Relaxed structures: Ti4CdAlC2

In Ti4CdAlC2, one Al atom in 4 was replaced by Fe or Zn. All runs used one cell of 32 atoms, in which the atoms and the lattice relaxed.

Fe substituting for Al in Ti4CdAlC2 (P-6m2), 1 in 4, spin-polarized, relaxed in PBE (VASP):
{"group": "P-6m2", "cell": {"a": 6.146, "c": 14.137}, "sites": [["Al", "3j", 0.0066, 0.5033, 0], ["C", "2i", "2/3", "1/3", 0.2411], ["C", "6n", 0.1664, 0.3329, 0.2425], ["Cd", "1d", "1/3", "2/3", 0.5], ["Cd", "3k", 0.334, 0.167, 0.5], ["Fe", "1a", 0, 0, 0], ["Ti", "2g", 0, 0, 0.3224], ["Ti", "2h", "1/3", "2/3", 0.1604], ["Ti", "6n", 0.3305, 0.1653, 0.1594], ["Ti", "6n", 0.5004, 0.0009, 0.3215]]}

Zn substituting for Al in Ti4CdAlC2 (P-6m2), 1 in 4, relaxed in PBE (VASP):
{"group": "P-6m2", "cell": {"a": 6.164, "c": 14.176}, "sites": [["Al", "3j", 0.0036, 0.5018, 0], ["C", "2i", "2/3", "1/3", 0.242], ["C", "6n", 0.1666, 0.3332, 0.2425], ["Cd", "1d", "1/3", "2/3", 0.5], ["Cd", "3k", 0.3334, 0.1667, 0.5], ["Ti", "2g", 0, 0, 0.3219], ["Ti", "2h", "1/3", "2/3", 0.1616], ["Ti", "6n", 0.3326, 0.1663, 0.1613], ["Ti", "6n", 0.5, 0.0001, 0.3217], ["Zn", "1a", 0, 0, 0]]}
